Relaxed structures: BaNCOI

In BaNCOI, one C atom in 8 was replaced by Si, P or As. All runs used one cell of 40 atoms, in which the atoms and the lattice relaxed.

BaNCOI (Pnma), relaxed in HSE06:
{"group": "Pnma", "cell": {"a": 8.659, "b": 4.659, "c": 11.962}, "sites": [["Ba", "4c", 0.2386, 0.25, 0.1528], ["C", "4c", 0.121, 0.25, 0.4497], ["I", "4c", 0.0867, 0.25, 0.8561], ["N", "4c", 0.1678, 0.25, 0.5424], ["O", "4c", 0.0707, 0.25, 0.3556]]}

BaNCOI (Pnma), relaxed in PBEsol:
{"group": "Pnma", "cell": {"a": 8.476, "b": 4.566, "c": 11.816}, "sites": [["Ba", "4c", 0.2352, 0.25, 0.1529], ["C", "4c", 0.1186, 0.25, 0.4493], ["I", "4c", 0.0913, 0.25, 0.8581], ["N", "4c", 0.1663, 0.25, 0.5444], ["O", "4c", 0.0674, 0.25, 0.3533]]}

BaNCOI (Pnma), relaxed in r2SCAN:
{"group": "Pnma", "cell": {"a": 8.581, "b": 4.652, "c": 11.95}, "sites": [["Ba", "4c", 0.2374, 0.25, 0.1518], ["C", "4c", 0.1174, 0.25, 0.4491], ["I", "4c", 0.0904, 0.25, 0.8567], ["N", "4c", 0.1628, 0.25, 0.5429], ["O", "4c", 0.0689, 0.25, 0.354]]}

Si substituting for C in BaNCOI (Pnma), 1 in 8, relaxed in HSE06:
40
Lattice="0 -9.2923 0 8.7326 -4.6462 -0.0085 -0.0119 4.6462 12.0904" pbc="T T T"
N 5.833 -8.131 0.493
C 3.283 -10.427 0.617
C 3.283 -5.835 0.617
N 5.997 -3.485 0.69
I 0.708 -3.485 1.708
O 3.664 -10.451 1.755
I 0.831 -8.131 1.798
O 3.664 -5.81 1.755
Ba 6.562 -10.552 1.893
Ba 6.562 -5.71 1.893
Ba 2.181 -5.812 4.193
Ba 2.181 -1.157 4.193
O 8.066 -10.524 4.313
I 5.002 -8.131 4.294
O 8.066 -5.738 4.313
I 4.992 -3.485 4.384
C 7.643 -10.53 5.439
C 7.643 -5.732 5.439
N 1.335 -3.485 5.536
N 1.378 1.162 5.694
N 7.245 -10.528 6.553
N 7.245 -5.733 6.553
C 0.97 -3.485 6.661
C 1.026 1.162 6.822
Ba 6.327 -8.131 7.616
I 3.561 -5.727 7.724
I 3.561 -1.242 7.724
O 0.569 -3.485 7.799
Ba 6.383 -3.485 7.861
O 0.647 1.162 7.973
O 5.173 -8.131 9.955
Ba 2.166 -3.485 10.215
Ba 2.59 1.162 10.225
O 5.047 -3.485 10.32
I 7.807 -6.088 10.4
I 7.807 -0.881 10.4
Si 6.14 -8.131 11.198
C 5.446 -3.485 11.465
N 2.916 -5.755 11.578
N 2.916 -1.214 11.578

Si substituting for C in BaNCOI (Pnma), 1 in 8, relaxed in PBEsol:
40
Lattice="0 -9.1166 0 8.5162 -4.5583 0.0025 0.0035 4.5583 11.946" pbc="T T T"
N 5.685 -7.977 0.518
C 3.228 -10.226 0.622
C 3.228 -5.728 0.622
N 5.795 -3.419 0.74
I 0.827 -7.977 1.733
I 0.74 -3.419 1.651
O 3.61 -10.245 1.771
O 3.61 -5.709 1.771
Ba 6.443 -10.327 1.883
Ba 6.443 -5.627 1.883
Ba 2.172 -5.703 4.147
Ba 2.172 -1.134 4.147
O 7.905 -10.317 4.24
O 7.905 -5.637 4.24
I 4.933 -7.977 4.261
I 4.925 -3.419 4.359
C 7.487 -10.322 5.377
C 7.487 -5.632 5.377
N 1.297 -3.419 5.448
N 1.346 1.14 5.588
N 7.096 -10.321 6.506
N 7.096 -5.633 6.506
C 0.937 -3.419 6.587
C 0.988 1.14 6.728
Ba 6.165 -7.977 7.554
I 3.442 -5.628 7.613
I 3.442 -1.21 7.613
O 0.538 -3.419 7.736
Ba 6.214 -3.419 7.774
O 0.603 1.14 7.886
O 4.978 -7.977 9.836
Ba 2.093 -3.419 10.094
Ba 2.422 1.14 10.117
O 4.902 -3.419 10.183
I 7.618 -5.925 10.291
I 7.618 -0.912 10.291
Si 5.948 -7.977 11.091
C 5.306 -3.419 11.335
N 2.875 -5.645 11.426
N 2.875 -1.192 11.426

Si substituting for C in BaNCOI (Pnma), 1 in 8, relaxed in r2SCAN:
40
Lattice="0 -9.2786 0 8.6115 -4.6393 0.0093 0.013 4.6393 12.0852" pbc="T T T"
N 5.718 -8.119 0.514
C 3.277 -10.413 0.633
C 3.277 -5.825 0.633
N 5.865 -3.479 0.718
I 0.743 -3.479 1.688
O 3.647 -10.433 1.781
I 0.842 -8.119 1.777
O 3.647 -5.804 1.781
Ba 6.505 -10.516 1.896
Ba 6.505 -5.722 1.896
Ba 2.187 -5.802 4.21
Ba 2.187 -1.157 4.21
O 7.984 -10.498 4.306
I 4.994 -8.119 4.296
O 7.984 -5.739 4.306
I 4.981 -3.479 4.394
C 7.58 -10.505 5.444
C 7.58 -5.733 5.444
N 1.289 -3.479 5.53
N 1.34 1.16 5.669
N 7.202 -10.505 6.569
N 7.202 -5.732 6.569
C 0.941 -3.479 6.666
C 0.992 1.16 6.803
Ba 6.257 -8.119 7.633
I 3.489 -5.73 7.73
I 3.489 -1.228 7.73
O 0.556 -3.479 7.814
Ba 6.312 -3.479 7.869
O 0.618 1.16 7.96
O 5.062 -8.119 9.959
Ba 2.134 -3.479 10.236
O 4.972 -3.479 10.321
Ba 2.455 1.16 10.255
I 7.711 -6.025 10.398
I 7.711 -0.934 10.398
Si 6.005 -8.119 11.218
C 5.362 -3.479 11.473
N 2.943 -5.749 11.581
N 2.943 -1.21 11.581

P substituting for C in BaNCOI (Pnma), 1 in 8, spin-polarized, relaxed in HSE06:
40
Lattice="0 -9.3192 0 8.6522 -4.6596 -0.0277 -0.0381 4.6596 12.0881" pbc="T T T"
N 5.757 -8.154 0.512
C 3.252 -10.457 0.617
C 3.252 -5.852 0.617
N 5.701 -3.495 0.65
O 3.649 -10.46 1.755
I 0.724 -8.154 1.752
O 3.649 -5.849 1.755
I 0.709 -3.495 1.755
Ba 6.521 -10.502 1.89
Ba 6.521 -5.807 1.89
Ba 2.195 -5.821 4.191
Ba 2.195 -1.168 4.191
O 7.992 -10.516 4.287
I 5.021 -8.154 4.297
O 7.992 -5.792 4.287
I 4.997 -3.495 4.331
C 7.567 -10.522 5.415
C 7.567 -5.787 5.415
N 1.366 -3.495 5.534
N 1.417 1.165 5.565
N 7.169 -10.523 6.527
N 7.169 -5.786 6.527
C 0.98 -3.495 6.65
C 1.04 1.165 6.686
Ba 6.315 -8.154 7.718
I 3.535 -5.78 7.752
O 0.559 -3.495 7.782
I 3.535 -1.209 7.752
O 0.635 1.165 7.822
Ba 6.357 -3.495 7.882
O 4.973 1.165 10.097
Ba 2.058 -3.495 10.215
Ba 2.235 1.165 10.243
I 7.878 -5.795 10.307
O 4.926 -3.495 10.346
I 7.878 -1.195 10.307
P 5.968 -8.154 11.245
C 5.336 -3.495 11.482
N 2.845 -5.79 11.582
N 2.845 -1.2 11.582

P substituting for C in BaNCOI (Pnma), 1 in 8, spin-polarized, relaxed in PBEsol:
40
Lattice="0 -9.1485 0 8.4683 -4.5743 -0.0221 -0.03 4.5743 11.9164" pbc="T T T"
N 5.622 -8.005 0.523
C 3.203 -10.262 0.616
C 3.203 -5.748 0.616
N 5.578 -3.431 0.67
I 0.75 -8.005 1.696
I 0.735 -3.431 1.692
O 3.6 -10.268 1.763
O 3.6 -5.742 1.763
Ba 6.412 -10.312 1.856
Ba 6.412 -5.698 1.856
Ba 2.179 -5.716 4.135
Ba 2.179 -1.145 4.135
O 7.853 -10.322 4.201
O 7.853 -5.688 4.201
I 4.949 -8.005 4.253
I 4.933 -3.431 4.296
C 7.43 -10.327 5.339
C 7.43 -5.683 5.339
N 1.324 -3.431 5.435
N 1.369 1.144 5.472
N 7.036 -10.328 6.466
N 7.036 -5.682 6.466
C 0.941 -3.431 6.566
C 0.994 1.144 6.606
Ba 6.157 -8.005 7.616
I 3.423 -5.677 7.616
I 3.423 -1.185 7.616
O 0.522 -3.431 7.708
Ba 6.191 -3.431 7.761
O 0.59 1.144 7.753
O 4.833 1.144 9.935
Ba 1.995 -3.431 10.073
Ba 2.17 1.144 10.107
I 7.681 -5.679 10.201
O 4.8 -3.431 10.163
I 7.681 -1.182 10.201
P 5.864 -8.005 11.079
C 5.209 -3.431 11.309
N 2.804 -5.676 11.396
N 2.804 -1.185 11.396

P substituting for C in BaNCOI (Pnma), 1 in 8, spin-polarized, relaxed in r2SCAN:
40
Lattice="0 -9.3218 0 8.5716 -4.6609 -0.0226 -0.0308 4.6609 12.0553" pbc="T T T"
N 5.668 -8.157 0.512
C 3.255 -10.455 0.626
C 3.255 -5.858 0.626
N 5.58 -3.496 0.665
I 0.743 -8.157 1.73
I 0.743 -3.496 1.734
O 3.637 -10.457 1.774
O 3.637 -5.856 1.774
Ba 6.478 -10.5 1.868
Ba 6.478 -5.813 1.868
Ba 2.195 -5.823 4.197
Ba 2.195 -1.168 4.197
O 7.94 -10.512 4.258
I 5.011 -8.157 4.287
O 7.94 -5.801 4.258
I 4.993 -3.496 4.329
C 7.532 -10.518 5.397
C 7.532 -5.796 5.397
N 1.318 -3.496 5.515
N 1.365 1.165 5.542
N 7.15 -10.519 6.52
N 7.15 -5.794 6.52
C 0.948 -3.496 6.643
C 0.998 1.165 6.672
Ba 6.258 -8.157 7.701
I 3.473 -5.788 7.726
I 3.473 -1.203 7.726
O 0.545 -3.496 7.785
Ba 6.29 -3.496 7.84
O 0.605 1.165 7.817
O 4.891 1.165 10.057
Ba 2.033 -3.496 10.206
Ba 2.181 1.165 10.241
I 7.791 -5.782 10.292
O 4.871 -3.496 10.295
I 7.791 -1.209 10.292
P 5.87 -8.157 11.226
C 5.267 -3.496 11.44
N 2.868 -5.787 11.549
N 2.868 -1.204 11.549

As substituting for C in BaNCOI (Pnma), 1 in 8, spin-polarized, relaxed in HSE06:
40
Lattice="0 -9.3393 0 8.647 -4.6697 -0.0413 -0.0566 4.6697 12.1761" pbc="T T T"
N 5.744 -8.172 0.516
C 3.244 -10.463 0.626
C 3.244 -5.881 0.626
N 5.644 -3.502 0.714
O 3.615 -10.469 1.773
I 0.671 -8.172 1.754
O 3.615 -5.875 1.773
I 0.683 -3.502 1.799
Ba 6.478 -10.5 1.951
Ba 6.478 -5.844 1.951
Ba 2.153 -5.825 4.219
Ba 2.153 -1.179 4.219
O 7.959 -10.548 4.322
I 4.983 -8.172 4.326
O 7.959 -5.796 4.322
I 4.954 -3.502 4.351
C 7.536 -10.557 5.452
C 7.536 -5.787 5.452
N 1.32 -3.502 5.582
N 1.412 1.167 5.589
N 7.139 -10.559 6.563
N 7.139 -5.784 6.563
C 0.942 -3.502 6.702
C 1.047 1.167 6.714
Ba 6.267 -8.172 7.721
I 3.515 -5.764 7.782
O 0.528 -3.502 7.835
I 3.515 -1.24 7.782
Ba 6.353 -3.502 7.94
O 0.655 1.167 7.854
O 4.988 -8.172 10.038
I 7.93 -5.73 10.347
Ba 2.063 -3.502 10.268
I 7.93 -1.274 10.347
Ba 2.347 1.167 10.285
O 4.925 -3.502 10.428
As 6.128 -8.172 11.295
C 5.321 -3.502 11.569
N 2.848 -5.785 11.67
N 2.848 -1.22 11.67

As substituting for C in BaNCOI (Pnma), 1 in 8, spin-polarized, relaxed in PBEsol:
40
Lattice="0 -9.1688 0 8.4736 -4.5844 -0.0265 -0.0355 4.5844 11.979" pbc="T T T"
N 5.618 -8.023 0.527
C 3.202 -10.268 0.626
C 3.202 -5.778 0.626
N 5.536 -3.438 0.75
I 0.712 -8.023 1.692
I 0.725 -3.438 1.725
O 3.578 -10.274 1.781
O 3.578 -5.771 1.781
Ba 6.39 -10.316 1.904
Ba 6.39 -5.73 1.904
O 7.841 -10.353 4.23
Ba 2.152 -5.722 4.158
O 7.841 -5.693 4.23
Ba 2.152 -1.155 4.158
I 4.923 -8.023 4.27
I 4.909 -3.438 4.316
C 7.42 -10.362 5.37
C 7.42 -5.683 5.37
N 1.289 -3.438 5.474
N 1.366 1.146 5.494
N 7.026 -10.366 6.496
N 7.026 -5.68 6.496
C 0.913 -3.438 6.607
C 1.003 1.146 6.634
Ba 6.125 -8.023 7.601
I 3.412 -5.66 7.63
I 3.412 -1.216 7.63
O 0.499 -3.438 7.751
Ba 6.194 -3.438 7.803
O 0.613 1.146 7.785
O 4.843 -8.023 9.853
Ba 2.009 -3.438 10.111
Ba 2.273 1.146 10.145
I 7.747 -5.614 10.244
O 4.813 -3.438 10.222
I 7.747 -1.263 10.244
As 6.016 -8.023 11.116
C 5.21 -3.438 11.372
N 2.819 -5.672 11.462
N 2.819 -1.205 11.462

As substituting for C in BaNCOI (Pnma), 1 in 8, spin-polarized, relaxed in r2SCAN:
40
Lattice="0 -9.3466 0 8.5674 -4.6733 -0.0276 -0.037 4.6733 12.1202" pbc="T T T"
N 5.664 -8.178 0.515
C 3.249 -10.466 0.638
C 3.249 -5.891 0.638
N 5.53 -3.505 0.739
I 0.704 -8.178 1.73
O 3.612 -10.469 1.793
O 3.612 -5.887 1.793
I 0.735 -3.505 1.764
Ba 6.45 -10.506 1.918
Ba 6.45 -5.85 1.918
Ba 2.167 -5.832 4.224
Ba 2.167 -1.178 4.224
O 7.918 -10.546 4.287
I 4.981 -8.178 4.309
O 7.918 -5.81 4.287
I 4.965 -3.505 4.352
C 7.511 -10.555 5.428
C 7.511 -5.801 5.428
N 1.281 -3.505 5.556
N 1.361 1.168 5.563
N 7.13 -10.559 6.55
N 7.13 -5.797 6.55
C 0.918 -3.505 6.686
C 1.005 1.168 6.697
Ba 6.221 -8.178 7.695
I 3.458 -5.778 7.744
I 3.458 -1.232 7.744
O 0.519 -3.505 7.831
O 0.622 1.168 7.845
Ba 6.286 -3.505 7.88
O 4.897 1.168 9.984
Ba 2.043 -3.505 10.246
I 7.84 -5.733 10.324
I 7.84 -1.277 10.324
Ba 2.279 1.168 10.283
O 4.879 -3.505 10.356
As 6.026 -8.178 11.259
C 5.266 -3.505 11.505
N 2.878 -5.784 11.62
N 2.878 -1.226 11.62
